Relaxed structures from a DFT study of B on O's site in HfSiO4 (I41/amd)

They can include metastable forms and reference structures, such as a clean host or a free molecule. Learned potentials proposed many of the starting structures, and made any amorphous part.

A periodic cell (BHf42O167Si42, charge +5), relaxed in r2SCAN:
252
Lattice="-13.1625 0 5.9708 -6.5812 -13.1625 0 3.2906 3.2906 14.927" pbc="T T T"
O -4.517 -8.247 0.307
Si -3.287 -5.052 0.702
O -6.64 -10.36 1.232
O -3.294 -6.221 1.817
O -3.302 -3.834 1.801
O -9.573 -12.847 1.857
Hf -3.459 -1.898 2.105
Si -6.575 -4.911 2.224
O -5.386 -8.177 2.584
O -7.836 -8.057 2.56
Si -6.591 -10.887 2.724
O -5.361 -1.601 2.66
O -1.214 -1.162 2.681
B -1.985 0.042 2.942
O -7.896 -11.872 3.218
O -11.95 -11.534 3.313
O -7.779 -4.952 3.321
O -5.364 -4.963 3.316
Si -6.628 -8.189 3.614
Hf -9.874 -4.885 3.72
Si -6.609 -1.627 3.723
Hf -3.289 -5.021 3.75
Hf -10.05 -11.241 3.882
O -6.761 -9.819 4.05
O -3.324 -7.045 4.147
O -9.851 -2.834 4.135
O -3.234 -2.79 4.056
O -2.969 -0.303 4.062
O -9.843 -9.313 4.163
O -9.863 -6.93 4.151
O -13.144 -9.463 4.8
O -13.163 -7.036 4.798
O -6.57 -2.855 4.784
O -6.602 -0.407 4.793
O -6.587 -7.218 4.879
O 0.063 -0.446 4.894
Hf -13.158 -5.007 5.177
Hf -6.588 -4.907 5.205
Si -9.835 -1.623 5.213
Si -3.189 -1.61 5.177
Hf -13.25 -11.51 5.259
Si -9.847 -8.099 5.267
Hf -6.508 -11.643 5.403
O -15.302 -11.5 5.632
O -8.656 -11.43 5.624
O -11.099 -4.903 5.643
O -8.649 -4.917 5.635
O -4.511 -4.928 5.607
O -2.088 -4.921 5.606
O -17.767 -11.574 5.691
O -11.099 -11.454 5.669
O -4.46 -1.514 6.167
O -15.241 -8.265 6.295
O -4.562 -8.282 6.302
O -11.075 -8.181 6.316
O -8.614 -8.212 6.319
O -11.069 -1.65 6.283
O -8.63 -1.636 6.301
O -2.014 -1.628 6.277
Hf -13.085 -1.845 6.628
Si -16.51 -11.542 6.723
Si -9.852 -11.47 6.748
Hf -13.164 -8.242 6.711
Si -9.872 -4.922 6.713
Si -3.297 -4.917 6.701
Hf -6.55 -1.618 6.69
Hf -6.58 -8.106 6.875
O -13.188 -10.302 7.124
O -6.569 -10.267 7.068
O -13.156 -6.174 7.102
O -6.579 -6.088 7.125
O -6.558 -3.68 7.096
O -6.593 0.446 7.114
O -13.222 -3.745 7.163
O 0.008 0.458 7.193
O -16.522 -10.334 7.809
O -9.866 -10.262 7.818
O -9.858 -6.141 7.793
O -3.307 -6.136 7.772
O -9.881 -3.705 7.79
O -3.302 -3.68 7.753
O -9.859 0.401 7.791
O -3.249 0.453 7.78
Si -13.159 -11.512 8.213
Si -6.574 -11.441 8.241
Hf -16.444 -8.268 8.193
Hf -9.891 -8.203 8.25
Hf -3.27 -8.214 8.201
Si -13.169 -5.003 8.216
Si -6.578 -4.865 8.21
Hf -9.809 -1.655 8.214
Hf -3.267 -1.616 8.2
O -12.001 -1.622 8.533
O -14.39 -8.245 8.62
O -11.957 -8.23 8.621
O -7.77 -1.635 8.61
O -5.342 -1.617 8.568
O -1.197 -1.645 8.613
O -7.789 -8.195 8.665
O -5.368 -8.186 8.662
O -18.543 -11.729 9.288
O -14.38 -11.518 9.284
O -11.937 -11.505 9.277
O -14.399 -4.99 9.27
O -11.951 -4.961 9.278
O -7.797 -4.894 9.279
O -5.362 -4.903 9.278
O -1.213 1.725 9.295
O 1.225 1.719 9.305
Hf -16.415 -11.548 9.7
Hf -9.871 -11.489 9.717
Si -13.174 -8.238 9.701
Hf -9.867 -4.933 9.704
Hf -3.292 -4.905 9.678
Si -13.077 -1.594 9.728
Si -6.543 -1.626 9.682
Si 0.013 -1.632 9.706
Si -6.578 -8.199 9.758
O -16.52 -9.472 10.109
O -9.86 -9.42 10.137
O -9.864 -6.998 10.13
O -3.284 -6.977 10.092
O -9.889 -2.855 10.097
O -3.287 -2.832 10.088
O -9.89 -0.442 10.111
O -3.274 -0.405 10.091
O -13.217 -2.871 10.676
O -13.167 -9.447 10.784
O -6.578 -9.417 10.83
O -13.175 -7.017 10.776
O -6.585 -6.983 10.819
O -6.55 -2.842 10.761
O -6.553 -0.413 10.762
O 0.017 -0.404 10.764
Hf -13.15 -11.513 11.2
Si -16.493 -8.262 11.201
Si -9.865 -8.208 11.221
Si -3.296 -8.194 11.154
Hf -13.158 -4.966 11.179
Hf -6.587 -4.907 11.189
Si -9.864 -1.656 11.197
Si -3.283 -1.62 11.175
Hf 0.006 1.656 11.209
O -17.663 -11.506 11.634
O -15.238 -11.523 11.594
O -11.093 -4.926 11.602
O -8.658 -4.923 11.6
O -4.513 -4.915 11.594
O -2.074 -4.908 11.588
O -4.496 1.669 11.601
O -2.058 1.668 11.619
O 2.08 1.709 11.652
O -15.269 -8.237 12.268
O -11.084 -8.211 12.291
O -8.648 -8.214 12.318
O -4.497 -8.194 12.266
O -11.091 -1.662 12.267
O -8.648 -1.644 12.265
O -4.496 -1.62 12.259
O -2.067 -1.617 12.257
Hf -13.165 -8.229 12.677
Hf -6.592 -8.224 12.704
Si -9.873 -4.928 12.682
Si -3.292 -4.879 12.651
Hf -13.128 -1.694 12.748
Hf 0.002 -1.663 12.664
Hf -6.571 -1.631 12.668
Si -9.84 1.652 12.705
Si -3.285 1.674 12.683
O -13.179 -10.293 13.097
O -6.54 -10.299 13.142
O -13.174 -6.152 13.081
O -6.587 -6.174 13.13
O -13.162 -3.728 13.065
O -6.59 -3.716 13.082
O -6.591 0.439 13.091
O 0.021 0.413 13.087
O -3.295 -3.681 13.748
O -16.438 -10.292 13.775
O -9.868 -10.282 13.777
O -9.858 -6.143 13.771
O -3.292 -6.092 13.759
O -9.872 -3.712 13.764
O -9.874 0.434 13.774
O -3.302 0.459 13.765
Hf -3.277 -8.098 14.051
Hf -3.29 -1.599 14.147
Hf -9.872 -8.208 14.198
Si -13.168 -4.941 14.164
Si -6.594 -4.928 14.163
Hf -9.848 -1.641 14.18
Si 0.03 1.613 14.165
Si -6.606 1.653 14.172
O -14.374 -8.214 14.577
O -11.935 -8.221 14.591
O -1.212 -1.677 14.568
O -11.936 -1.649 14.591
O -7.79 -1.618 14.579
O -5.354 -1.616 14.582
O -7.729 -8.305 14.691
O -5.258 -8.253 14.654
O -14.386 -4.914 15.237
O -11.953 -4.927 15.243
O -5.372 -4.932 15.236
O -1.216 1.603 15.238
O -5.385 1.661 15.249
O -7.794 -4.922 15.268
O 1.223 1.536 15.296
O -7.807 1.654 15.272
Hf -3.296 -4.829 15.612
Hf -3.361 1.668 15.633
Si -13.159 -8.213 15.657
Si -6.479 -8.229 15.708
Hf -9.888 -4.919 15.657
Si -6.575 -1.6 15.652
Hf -9.865 1.665 15.685
O -3.28 -2.812 16.043
O -16.452 -9.419 16.072
O -9.874 -9.442 16.1
O -9.858 -7.003 16.087
O -9.858 -2.848 16.076
O -9.869 -0.401 16.1
O -3.266 -0.387 16.096
O -13.163 -9.423 16.749
O -13.166 -7 16.74
O -6.59 -2.819 16.734
O -6.576 -0.398 16.748
O -6.531 -7.055 16.83
O -13.157 -2.848 16.753
Hf -13.165 -4.929 17.147
Hf -6.614 -4.833 17.114
Si -9.895 -8.217 17.16
Si -9.865 -1.633 17.156
Hf -6.594 1.671 17.162
O -11.088 -4.949 17.563
O -8.647 -4.943 17.579
O -8.652 1.732 17.624
O -4.511 1.661 17.557
O -15.252 -8.197 18.23
O -11.077 -1.65 18.243
O -8.653 -1.647 18.244
O -11.092 -8.208 18.254
Hf -13.161 -8.217 18.623
Si -9.877 -4.958 18.641
Si -9.868 1.714 18.695
O -13.188 -6.172 19.06
O -13.153 -3.735 19.059
O -6.565 2.891 19.076
O -9.839 0.432 19.728
O -9.887 2.88 19.892
Si -13.164 -4.955 20.134
O -11.93 -1.693 20.551

A periodic cell (BHf16O63Si16, charge +5), relaxed in r2SCAN:
96
Lattice="6.5812 -6.5812 5.9708 6.5812 6.5812 5.9708 -6.5812 -6.5812 5.9708" pbc="T T T"
O -1.172 -1.616 2.596
O 1.227 -1.648 2.657
Si 0.001 -1.663 3.749
Hf 3.296 1.586 3.736
O 3.334 -2.871 4.156
O 3.28 -0.45 4.156
O 0.018 -2.911 4.783
O -0.001 -0.5 4.881
Si 3.29 -1.652 5.249
Hf 0.011 -4.936 5.26
O -2.06 -4.941 5.641
O 2.257 -4.93 5.583
O 2.067 1.656 5.648
O 4.509 1.688 5.619
O -4.53 -5.049 5.668
O 4.785 -5.435 5.957
O 2.082 -1.667 6.343
O 4.522 -1.648 6.299
Si -3.269 -4.977 6.724
Hf 0.024 -1.662 6.749
Hf 6.58 -1.543 6.701
Si 3.302 1.661 6.714
Si 3.321 -5.007 6.8
Hf 6.708 4.683 6.84
O 0.046 -6.116 7.148
O 0.063 -3.709 7.113
O 6.57 0.447 7.086
O 6.625 -3.718 7.193
O 6.602 2.801 7.182
O -3.203 -6.183 7.8
O 3.15 -6.213 7.848
O -3.34 -3.749 7.781
O 3.42 -3.742 7.782
O 3.288 0.454 7.808
O 3.377 2.907 7.766
Hf -3.263 -8.203 8.224
Si 0.024 -4.89 8.227
Hf 3.305 -1.635 8.214
Si 6.573 1.558 8.244
Hf 3.254 -8.238 8.329
O -1.217 -8.185 8.645
O -1.231 -1.686 8.647
O 5.395 -1.508 8.559
O 7.876 -1.445 8.609
O 1.204 -8.221 8.657
Si 6.596 -4.28 8.704
O 1.215 -1.551 8.712
O 5.336 -5.116 9.249
O 7.84 -5.142 9.244
O -1.207 -4.878 9.283
O 1.224 -4.874 9.315
O 7.789 1.542 9.318
O 5.386 1.574 9.329
Si 6.615 -1.586 9.615
Hf 9.804 1.749 9.584
Si -0.01 -8.144 9.716
Hf 3.296 -4.955 9.742
Si -0.031 -1.649 9.719
Hf 3.337 1.606 9.683
O 3.289 -9.48 10.123
O 3.317 -7.046 10.139
O 6.618 -3.174 10.074
O 3.321 -2.869 10.104
O 9.805 -2.827 10.059
O 3.325 -0.432 10.123
O 10.254 -0.329 10.379
O -0.012 -9.347 10.813
O 0 -6.954 10.785
O 0.019 -2.794 10.86
O 6.611 -0.604 10.884
Hf 0.156 -11.263 11.128
Si 3.31 -8.265 11.203
Hf 0.005 -4.933 11.165
Si 3.319 -1.658 11.189
Si 9.778 -1.742 11.209
Hf 6.583 -5.101 11.278
B 11.41 -0.181 11.313
O 2.071 -4.961 11.619
O 4.517 -4.954 11.624
O 11.155 -1.405 12.169
O 2.081 -8.252 12.262
O 4.526 -8.278 12.281
O 4.527 -1.708 12.283
O 8.635 -1.729 12.301
O 2.069 -1.587 12.262
Si 3.288 -4.966 12.686
Hf 6.549 -1.575 12.813
O 6.562 -3.687 13.028
O 6.549 -6.14 13.168
O 3.226 -3.717 13.75
O 3.326 -6.158 13.814
Hf 3.317 -8.295 14.065
Si 6.551 -4.862 14.179
O 5.361 -4.811 15.323
O 7.788 -4.842 15.261
O 6.243 -6.918 16.821

A periodic cell (BHf42O167Si42, charge +5), relaxed in r2SCAN:
252
Lattice="-13.1625 0 5.9708 -6.5812 -13.1625 0 3.2906 3.2906 14.927" pbc="T T T"
O -4.509 -8.226 0.304
Si -3.271 -4.922 0.743
O -6.573 -10.274 1.207
O -3.275 -6.132 1.825
O -3.226 -3.666 1.786
O -9.995 -12.792 1.888
Si -6.575 -4.882 2.244
Hf -3.376 -1.664 2.374
O -7.797 -8.056 2.566
O -5.354 -8.054 2.57
O -1.19 -1.647 2.584
Si -6.582 -10.828 2.721
O -5.396 -1.654 2.684
O -7.832 -11.69 3.256
O -11.928 -11.498 3.333
O -7.783 -4.952 3.331
O -5.359 -4.934 3.324
Si -6.577 -8.14 3.621
Hf -9.869 -4.946 3.735
Hf -9.875 -11.531 3.776
Hf -3.284 -4.98 3.751
Si -6.623 -1.648 3.753
O -6.581 -9.73 4.084
O -9.818 -9.453 4.113
O -9.864 -7.021 4.141
O -3.305 -7.03 4.15
O -9.892 -2.861 4.162
O -3.293 -2.88 4.161
O -3.283 -0.462 4.186
O -13.158 -9.473 4.809
O -13.16 -7.051 4.787
O -6.61 -2.874 4.817
O -0.014 -0.506 4.837
O -6.599 -0.435 4.829
O -6.581 -7.161 4.884
Hf -13.161 -11.533 5.242
Si -9.843 -8.246 5.214
Hf -13.153 -5.043 5.18
Hf -6.586 -4.924 5.228
Si -9.877 -1.644 5.234
Hf -6.572 -11.696 5.273
Si -3.287 -1.679 5.271
O -15.268 -11.513 5.619
O -11.077 -11.525 5.641
O -8.643 -11.536 5.638
O -8.655 -4.952 5.637
O -4.519 -4.961 5.641
O -2.085 -4.956 5.638
O -11.098 -4.949 5.638
O -17.731 -11.599 5.713
O -15.232 -8.251 6.301
O -11.064 -8.255 6.293
O -8.613 -8.282 6.287
O -4.561 -8.282 6.3
O -8.68 -1.664 6.328
O -4.512 -1.67 6.324
O -2.064 -1.679 6.328
O -11.143 -1.598 6.281
Si -16.446 -11.54 6.739
Si -9.865 -11.53 6.724
Hf -13.152 -8.289 6.704
Si -3.299 -4.953 6.722
Si -9.875 -4.949 6.718
Hf -6.578 -1.644 6.729
Hf -6.59 -8.151 6.835
Hf -13.062 -1.963 6.831
O -6.586 -10.293 7.016
O -13.166 -10.332 7.128
O -13.166 -6.235 7.109
O -6.582 -3.713 7.119
O -6.59 0.418 7.135
O 0.001 0.413 7.132
O -6.59 -6.132 7.157
O -13.152 -3.854 7.153
O -16.486 -10.309 7.794
O -9.868 -10.312 7.799
O -9.854 -6.169 7.792
O -3.311 -6.172 7.799
O -9.906 -3.721 7.788
O -3.292 -3.736 7.804
O -9.822 0.401 7.8
O -3.282 0.418 7.798
Si -13.166 -11.536 8.222
Si -6.587 -11.481 8.151
Hf -16.43 -8.224 8.193
Hf -9.896 -8.239 8.207
Hf -3.285 -8.229 8.217
Si -13.161 -5.09 8.244
Si -6.585 -4.9 8.223
Hf -9.812 -1.656 8.245
Hf -3.285 -1.654 8.227
O -14.383 -8.259 8.622
O -11.952 -8.257 8.618
O -7.804 -8.254 8.646
O -11.954 -1.68 8.612
O -1.204 -1.681 8.622
O -7.778 -1.649 8.633
O -5.353 -1.63 8.633
O -5.378 -8.237 8.656
O -18.501 -11.692 9.23
O 1.203 1.685 9.247
O -14.379 -11.521 9.299
O -11.945 -11.526 9.293
O -14.385 -5.005 9.292
O -11.942 -5.013 9.294
O -7.803 -4.902 9.294
O -5.371 -4.916 9.299
O -1.208 1.675 9.253
Hf -16.436 -11.539 9.707
Hf -9.898 -11.509 9.685
Si -13.169 -8.258 9.701
Si -6.596 -8.245 9.726
Hf -9.872 -4.951 9.708
Hf -3.288 -4.919 9.689
Si -13.177 -1.692 9.706
Si 0.012 -1.686 9.693
Si -6.561 -1.621 9.714
O -16.515 -9.456 10.098
O -9.887 -9.446 10.113
O -9.883 -7.018 10.117
O -3.317 -6.996 10.135
O -9.866 -2.874 10.115
O -3.288 -2.842 10.121
O -9.869 -0.449 10.119
O -3.254 -0.4 10.123
O -13.167 -9.462 10.791
O -6.583 -9.44 10.848
O -13.173 -7.042 10.782
O -6.622 -6.996 10.772
O -13.186 -2.918 10.756
O -6.573 -2.837 10.789
O -6.579 -0.412 10.795
O 0.01 -0.448 10.752
Hf -0.005 1.57 11.059
Si -16.492 -8.254 11.197
Si -9.92 -8.232 11.189
Si -3.335 -8.2 11.214
Hf -13.161 -4.984 11.21
Hf -6.585 -4.869 11.177
Si -9.87 -1.663 11.205
Si -3.282 -1.618 11.197
Hf -6.581 1.645 11.214
O -17.683 -11.534 11.612
O -15.247 -11.509 11.609
O -11.084 -4.945 11.61
O -8.644 -4.949 11.613
O -4.513 -4.887 11.602
O -2.065 -4.897 11.599
O 2.027 1.621 11.613
O -4.475 1.667 11.605
O -1.996 1.727 11.654
O -15.276 -8.25 12.281
O -11.105 -8.234 12.294
O -8.684 -8.233 12.27
O -11.095 -1.666 12.273
O -8.656 -1.648 12.284
O -4.497 -1.604 12.279
O -2.059 -1.617 12.273
O -4.529 -8.133 12.361
Hf -6.687 -8.102 12.578
Si -3.287 -4.814 12.645
Hf -13.189 -8.246 12.679
Si -9.866 -4.938 12.687
Hf -13.155 -1.72 12.716
Hf -0.002 -1.697 12.685
Hf -6.58 -1.622 12.698
Si -9.876 1.644 12.692
Si -3.265 1.69 12.681
O -13.179 -10.3 13.117
O -13.17 -6.184 13.102
O -6.526 -6.15 13.112
O -13.159 -3.759 13.098
O -6.591 -3.708 13.089
O -6.594 0.441 13.114
O -0.021 0.463 13.058
O -6.194 -10.191 13.372
O -16.46 -10.306 13.786
O -9.834 -10.27 13.783
O -9.85 -6.161 13.765
O -3.285 -6.031 13.756
O -9.865 -3.728 13.773
O -3.278 -3.635 13.752
O -9.879 0.432 13.776
O -3.269 0.48 13.769
O 2.95 2.934 13.819
Hf -3.157 -7.943 14.113
Hf -9.9 -8.207 14.201
Si -13.161 -4.971 14.184
Si -6.574 -4.908 14.175
Hf -9.859 -1.651 14.175
Hf -3.291 -1.566 14.171
Si -0.084 1.557 14.194
Si -6.603 1.651 14.198
B -5.026 -10.054 14.293
O -7.602 -8.218 14.538
O -14.391 -8.242 14.604
O -11.942 -8.241 14.607
O -11.935 -1.674 14.59
O -7.795 -1.631 14.599
O -5.361 -1.614 14.599
O -1.196 -1.61 14.586
O -5.071 -8.737 14.929
O 1.298 1.883 15.143
O -5.341 -4.913 15.225
O -14.376 -4.959 15.262
O -11.941 -4.961 15.258
O -7.781 -4.942 15.259
O -1.209 1.622 15.297
O -7.812 1.65 15.298
O -5.38 1.66 15.271
Hf -3.278 -4.768 15.637
Si -13.169 -8.24 15.674
Hf -9.867 -4.927 15.664
Si -6.58 -1.627 15.677
Hf -9.87 1.654 15.654
Hf -3.344 1.674 15.68
Si -6.543 -8.306 15.754
O -3.277 -2.769 16.047
O -16.506 -9.438 16.137
O -9.821 -9.431 16.086
O -9.826 -7.018 16.071
O -9.864 -2.857 16.084
O -9.869 -0.403 16.103
O -3.291 -0.369 16.104
O -6.44 -7.032 16.715
O -13.173 -9.447 16.77
O -13.162 -7.028 16.758
O -13.15 -2.878 16.765
O -6.588 -2.851 16.753
O -6.586 -0.42 16.772
Hf -6.587 -4.913 17.142
Si -9.839 -8.218 17.17
Hf -13.152 -4.957 17.154
Si -9.87 -1.64 17.157
Hf -6.596 1.642 17.192
O -11.082 -4.972 17.567
O -8.643 -4.965 17.569
O -4.534 1.669 17.587
O -8.684 1.735 17.669
O -11.07 -8.235 18.234
O -11.085 -1.641 18.244
O -15.264 -8.193 18.278
O -8.663 -1.648 18.254
Hf -13.105 -8.239 18.629
Si -9.864 -4.982 18.64
Si -9.935 1.613 18.66
O -13.188 -6.182 19.073
O -13.138 -3.736 19.069
O -6.585 2.87 19.091
O -9.889 0.451 19.787
Si -13.151 -4.957 20.143
O -11.927 -1.625 20.552

A periodic cell (BHf16O63Si16, charge +2, atomic moments summing to 0.7 μB), relaxed in r2SCAN:
96
Lattice="6.5812 -6.5812 5.9708 6.5812 6.5812 5.9708 -6.5812 -6.5812 5.9708" pbc="T T T"
B 1.22 0.009 1.842
O -1.182 -1.612 2.591
O 1.21 -1.281 2.616
Si -0.055 -1.558 3.743
Hf 3.301 1.716 3.862
O 3.267 -2.846 4.117
O 3.312 -0.409 4.09
O 0.063 -2.827 4.733
O -0.021 -0.373 4.825
Hf -0.003 -4.923 5.224
Si 3.292 -1.614 5.202
O 4.527 -4.994 5.641
O 2.084 -4.922 5.627
O -4.563 -4.848 5.562
O -2.121 -5.033 5.705
O 2.095 1.639 5.711
O 4.529 1.658 5.662
O 4.514 -1.653 6.277
O 2.08 -1.608 6.289
Hf 6.533 4.78 6.611
Si -3.404 -4.917 6.68
Si 3.299 -4.942 6.714
Hf 6.576 -1.677 6.732
Hf 0.007 -1.617 6.719
Si 3.323 1.64 6.764
O 0.019 -6.13 7.113
O 6.586 -3.888 7.077
O -0.017 -3.7 7.109
O 6.578 0.388 7.137
O 6.608 2.816 7.147
O -3.904 -6.243 7.643
O 3.287 -6.155 7.799
O -3.289 -3.809 7.843
O 3.301 -3.721 7.782
O 3.335 0.422 7.831
O 3.33 2.868 7.817
Hf -3.195 -8.347 8.195
Hf 3.285 -8.226 8.224
Si -0.011 -4.917 8.198
Hf 3.29 -1.656 8.21
Si 6.578 1.593 8.227
Si 6.719 -4.94 8.314
O -1.204 -8.187 8.616
O 1.223 -8.222 8.619
O 5.37 -1.662 8.602
O 7.793 -1.702 8.624
O -1.221 -1.6 8.622
O 1.21 -1.629 8.623
O -1.254 -4.995 9.252
O 5.406 -4.982 9.275
O 1.204 -4.919 9.284
O 5.37 1.637 9.319
O 7.803 1.63 9.288
O 7.831 -4.613 9.476
Si 0.018 -8.2 9.696
Hf 3.31 -4.945 9.685
Si -0.008 -1.616 9.698
Si 6.571 -1.635 9.701
Hf 3.295 1.626 9.699
Hf 9.85 1.61 9.704
O 3.327 -9.456 10.111
O 3.297 -7.022 10.119
O 3.337 -2.879 10.094
O 9.927 -2.835 10.135
O 3.239 -0.446 10.147
O 9.84 -0.423 10.101
O -0.05 -2.88 10.737
O -0.026 -9.429 10.759
O 0.02 -7.013 10.793
O 6.499 -2.806 10.828
O 0.003 -0.424 10.837
O 6.594 -0.402 10.764
Hf -0.023 -11.46 11.076
Si 3.296 -8.245 11.194
Hf 0.025 -4.976 11.175
Hf 6.573 -4.876 11.242
Si 3.275 -1.687 11.195
Si 9.862 -1.613 11.197
O 2.067 -4.954 11.598
O 4.5 -4.931 11.601
O 2.076 -8.283 12.276
O 4.511 -8.257 12.276
O 2.064 -1.855 12.27
O 4.479 -1.596 12.307
O 8.654 -1.649 12.275
O 11.079 -1.603 12.27
Si 3.283 -4.975 12.671
Hf 6.595 -1.607 12.665
O 6.568 -6.134 13.096
O 6.556 -3.684 13.106
O 3.278 -6.184 13.754
O 3.292 -3.764 13.777
Hf 3.294 -8.241 14.173
Si 6.569 -4.917 14.156
O 5.352 -4.913 15.24
O 7.79 -4.92 15.221

A periodic cell (BHf16O63Si16, charge +5), relaxed in HSE06:
96
Lattice="6.5812 -6.5812 5.9708 6.5812 6.5812 5.9708 -6.5812 -6.5812 5.9708" pbc="T T T"
O -1.21 -1.778 2.588
O 1.207 -1.745 2.647
Si -0.025 -1.726 3.727
Hf 3.308 1.63 3.722
O 3.291 -0.465 4.13
O 3.385 -2.91 4.171
O -0.026 -0.453 4.736
O -0.015 -2.898 4.873
Hf -0.028 -5.012 5.095
Si 3.308 -1.669 5.222
O -4.511 -5.004 5.648
O -2.058 -4.88 5.623
O 2.063 -4.863 5.606
O 4.522 1.637 5.639
O 2.089 1.662 5.593
O 4.573 -5.19 5.737
O 2.076 -1.668 6.284
O 4.51 -1.693 6.315
B 4.832 -6.402 6.598
Hf 0.008 -1.497 6.629
Si -3.262 -4.932 6.715
Si 3.203 -4.849 6.693
Hf 6.59 -1.659 6.744
Si 3.293 1.643 6.686
Hf 6.729 4.681 6.777
O 0.032 -5.98 7.026
O 6.232 -6.246 7.057
O 6.598 -3.8 7.051
O 6.594 0.368 7.121
O 6.565 2.758 7.098
O 3.688 -6.25 7.524
O -3.259 -6.153 7.78
O 3.226 -3.769 7.841
O -3.255 -3.727 7.801
O 0.034 -3.424 7.835
O 3.28 0.445 7.778
O 3.341 2.862 7.773
Hf -3.241 -8.196 8.224
Si 6.548 -4.94 8.189
Hf 3.299 -1.602 8.2
Si 6.576 1.554 8.189
Hf 3.233 -8.332 8.316
Si 0.036 -5.003 8.294
O -1.188 -8.161 8.581
O 1.209 -8.133 8.591
O 5.384 -1.701 8.621
O 7.808 -1.722 8.596
O -1.232 -1.477 8.652
O 1.257 -1.461 8.666
O 7.793 -5.039 9.189
Si 0.016 -2.318 9.197
O 7.787 1.634 9.246
O -1.181 -5.087 9.346
O 1.292 -5.144 9.297
O 5.356 -4.906 9.261
O 5.37 1.589 9.256
Hf 9.844 1.65 9.578
Si -0.003 -8.15 9.662
Si 6.609 -1.696 9.679
Hf 3.32 1.617 9.681
Hf 3.319 -4.876 9.811
O 3.226 -9.45 10.13
O 3.326 -7.016 10.066
O 3.265 -2.831 10.123
O 10.011 -2.839 10.132
O 3.367 -0.405 10.109
O 9.739 -0.381 10.053
O 0.021 -9.393 10.719
O 0.04 -2.866 10.708
O -0.003 -7.041 10.818
O 6.642 -2.874 10.79
O 6.632 -0.474 10.756
Hf 0.121 -11.284 11.063
Si 9.91 -1.574 11.108
Si 3.291 -8.204 11.19
Hf 0.002 -5.04 11.203
Hf 6.609 -4.926 11.158
Si 3.318 -1.609 11.182
O 2.089 -4.9 11.616
O 4.528 -4.896 11.601
O 11.364 -1.15 11.951
O 4.517 -8.217 12.247
O 2.056 -1.548 12.225
O 2.078 -8.214 12.257
O 8.844 -1.652 12.318
O 4.519 -1.64 12.27
Hf 6.6 -1.646 12.647
Si 3.313 -4.904 12.674
O 6.591 -6.09 13.027
O 6.6 -3.68 13.123
O 3.315 -6.121 13.732
O 3.295 -3.693 13.751
Hf 3.302 -8.219 14.135
Si 6.586 -4.926 14.153
O 7.809 -4.942 15.242
O 5.416 -4.981 15.3

A periodic cell (BHf16O63Si16, charge +4, net moment 1 μB), relaxed in HSE06:
96
Lattice="6.5812 -6.5812 5.9708 6.5812 6.5812 5.9708 -6.5812 -6.5812 5.9708" pbc="T T T"
O -1.138 -1.611 2.569
O 1.26 -1.23 2.7
B 2.001 0 2.959
O 1.273 1.232 3.167
Si -0.068 -1.589 3.768
Hf 3.453 1.894 3.857
O 3.256 -2.773 4.057
O 2.968 -0.297 4.069
O 0.018 -2.851 4.74
O -0.077 -0.404 4.847
Hf -0.032 -4.945 5.214
Si 3.188 -1.604 5.178
O 2.07 -4.906 5.618
O 4.511 -4.945 5.628
O 2.082 1.735 5.598
O -4.601 -4.99 5.663
O -2.147 -5.041 5.708
O 4.515 1.705 5.664
O 4.449 -1.52 6.178
O 2.014 -1.637 6.274
Hf 6.537 4.816 6.631
Si -3.395 -4.977 6.728
Si 3.284 -4.917 6.697
Hf 6.547 -1.615 6.689
Si 3.261 1.683 6.729
Hf -0.045 -1.639 6.751
O 0.001 -6.144 7.106
O 6.593 -3.835 7.086
O -0.039 -3.713 7.106
O 6.557 0.44 7.108
O 6.628 2.865 7.154
O -3.587 -6.29 7.824
O 3.315 -6.127 7.786
O 3.304 -3.698 7.758
O 3.243 0.455 7.778
O 3.289 2.889 7.797
O -3.332 -3.808 7.85
Hf -3.124 -8.468 8.046
Hf 3.276 -8.218 8.222
Si 6.488 -5.007 8.155
Si 0.008 -4.926 8.174
Hf 3.254 -1.629 8.18
Si 6.557 1.623 8.219
O -1.212 -8.167 8.595
O 1.213 -8.217 8.6
O 5.346 -1.67 8.561
O 7.768 -1.671 8.574
O -1.248 -1.6 8.648
O 1.179 -1.606 8.633
O -1.212 -4.965 9.268
O 1.204 -4.917 9.263
O 5.409 -4.916 9.315
O 5.342 1.637 9.294
O 7.773 1.632 9.283
Si 0.012 -8.186 9.674
Hf 3.267 -4.937 9.663
Si 6.557 -1.664 9.655
Si -0.027 -1.593 9.714
Hf 3.273 1.63 9.693
Hf 9.824 1.631 9.705
O 3.304 -9.463 10.115
O 3.314 -7.033 10.099
O 3.266 -2.879 10.07
O 9.862 -2.754 10.126
O 3.252 -0.445 10.099
O 9.843 -0.378 10.101
O 6.634 -2.899 10.711
O 6.559 -0.457 10.749
O -0.041 -9.395 10.754
O 0 -6.984 10.752
O -0.053 -2.851 10.763
O -0.008 -0.412 10.87
Hf -0.04 -11.426 11.053
Si 3.258 -1.677 11.142
Si 3.274 -8.247 11.183
Hf 0.039 -4.955 11.181
Si 9.865 -1.539 11.208
Hf 6.523 -4.917 11.279
O 2.063 -4.978 11.569
O 4.483 -4.953 11.594
O 2.046 -8.253 12.245
O 4.507 -1.705 12.206
O 4.473 -8.264 12.282
O 2.072 -1.727 12.269
O 8.666 -1.596 12.277
O 11.09 -1.593 12.26
Si 3.262 -5.03 12.641
Hf 6.627 -1.616 12.628
O 6.568 -6.119 13.102
O 6.535 -3.688 13.084
O 3.258 -6.196 13.745
O 3.246 -3.818 13.726
Hf 3.256 -8.211 14.139
Si 6.555 -4.9 14.16
O 5.33 -4.892 15.221
O 7.765 -4.89 15.237
